Relaxed structures: Ru3SiGe4

Biaxial strain was applied to Ru3SiGe4 in the (0001) plane. Positive strain is tensile. Indices refer to the conventional cell of the ordered crystal (P3m1). The atoms and the rest of the lattice relaxed, so that the only stress is the imposed one.

Ru3SiGe4 (P3m1), -0.75% biaxial strain in the (0001) plane, relaxed in r2SCAN (VASP):
{"group": "P3m1", "cell": {"a": 3.869, "c": 10.816}, "sites": [["Ge", "1a", 0, 0, 0.1008], ["Ge", "1a", 0, 0, 0.3693], ["Ge", "1b", "1/3", "2/3", 0.7951], ["Ge", "1c", "2/3", "1/3", 0.2134], ["Ru", "1a", 0, 0, 0.6345], ["Ru", "1a", 0, 0, 0.8775], ["Ru", "1c", "2/3", "1/3", 0.4527], ["Si", "1b", "1/3", "2/3", 0.5568]]}

Ru3SiGe4 (P3m1), -0.75% biaxial strain in the (0001) plane, relaxed in PBEsol (Quantum ESPRESSO):
{"group": "P3m1", "cell": {"a": 3.853, "c": 10.776}, "sites": [["Ge", "1a", 0, 0, 0.0991], ["Ge", "1a", 0, 0, 0.3687], ["Ge", "1b", "1/3", "2/3", 0.7937], ["Ge", "1c", "2/3", "1/3", 0.2159], ["Ru", "1a", 0, 0, 0.6354], ["Ru", "1a", 0, 0, 0.877], ["Ru", "1c", "2/3", "1/3", 0.4551], ["Si", "1b", "1/3", "2/3", 0.5551]]}

Ru3SiGe4 (P3m1), -1.5% biaxial strain in the (0001) plane, relaxed in r2SCAN (VASP):
{"group": "P3m1", "cell": {"a": 3.84, "c": 10.894}, "sites": [["Ge", "1a", 0, 0, 0.1007], ["Ge", "1a", 0, 0, 0.3676], ["Ge", "1b", "1/3", "2/3", 0.7938], ["Ge", "1c", "2/3", "1/3", 0.2135], ["Ru", "1a", 0, 0, 0.6355], ["Ru", "1a", 0, 0, 0.8793], ["Ru", "1c", "2/3", "1/3", 0.4521], ["Si", "1b", "1/3", "2/3", 0.5575]]}

Ru3SiGe4 (P3m1), -1.5% biaxial strain in the (0001) plane, relaxed in PBEsol (Quantum ESPRESSO):
{"group": "P3m1", "cell": {"a": 3.824, "c": 10.856}, "sites": [["Ge", "1a", 0, 0, 0.0989], ["Ge", "1a", 0, 0, 0.3673], ["Ge", "1b", "1/3", "2/3", 0.7922], ["Ge", "1c", "2/3", "1/3", 0.2161], ["Ru", "1a", 0, 0, 0.6364], ["Ru", "1a", 0, 0, 0.8787], ["Ru", "1c", "2/3", "1/3", 0.4546], ["Si", "1b", "1/3", "2/3", 0.5557]]}

Ru3SiGe4 (P3m1), -2.25% biaxial strain in the (0001) plane, relaxed in r2SCAN (VASP):
{"group": "P3m1", "cell": {"a": 3.81, "c": 10.978}, "sites": [["Ge", "1a", 0, 0, 0.1007], ["Ge", "1a", 0, 0, 0.366], ["Ge", "1b", "1/3", "2/3", 0.7923], ["Ge", "1c", "2/3", "1/3", 0.2137], ["Ru", "1a", 0, 0, 0.6366], ["Ru", "1a", 0, 0, 0.8812], ["Ru", "1c", "2/3", "1/3", 0.4514], ["Si", "1b", "1/3", "2/3", 0.5581]]}

Ru3SiGe4 (P3m1), -2.25% biaxial strain in the (0001) plane, relaxed in PBEsol (Quantum ESPRESSO):
{"group": "P3m1", "cell": {"a": 3.794, "c": 10.94}, "sites": [["Ge", "1a", 0, 0, 0.0989], ["Ge", "1a", 0, 0, 0.3657], ["Ge", "1b", "1/3", "2/3", 0.7907], ["Ge", "1c", "2/3", "1/3", 0.2162], ["Ru", "1a", 0, 0, 0.6376], ["Ru", "1a", 0, 0, 0.8806], ["Ru", "1c", "2/3", "1/3", 0.454], ["Si", "1b", "1/3", "2/3", 0.5563]]}

Ru3SiGe4 (P3m1), -2.25% biaxial strain in the (0001) plane, other dimensions held, relaxed in r2SCAN (VASP):
{"group": "P3m1", "cell": {"a": 3.81, "c": 10.742}, "sites": [["Ge", "1a", 0, 0, 0.1018], ["Ge", "1a", 0, 0, 0.3657], ["Ge", "1b", "1/3", "2/3", 0.7937], ["Ge", "1c", "2/3", "1/3", 0.2133], ["Ru", "1a", 0, 0, 0.6362], ["Ru", "1a", 0, 0, 0.8806], ["Ru", "1c", "2/3", "1/3", 0.4529], ["Si", "1b", "1/3", "2/3", 0.5558]]}

Ru3SiGe4 (P3m1), -2.25% biaxial strain in the (0001) plane, other dimensions held, relaxed in PBEsol (Quantum ESPRESSO):
{"group": "P3m1", "cell": {"a": 3.794, "c": 10.703}, "sites": [["Ge", "1a", 0, 0, 0.1003], ["Ge", "1a", 0, 0, 0.3654], ["Ge", "1b", "1/3", "2/3", 0.7923], ["Ge", "1c", "2/3", "1/3", 0.2154], ["Ru", "1a", 0, 0, 0.637], ["Ru", "1a", 0, 0, 0.8802], ["Ru", "1c", "2/3", "1/3", 0.4551], ["Si", "1b", "1/3", "2/3", 0.5543]]}
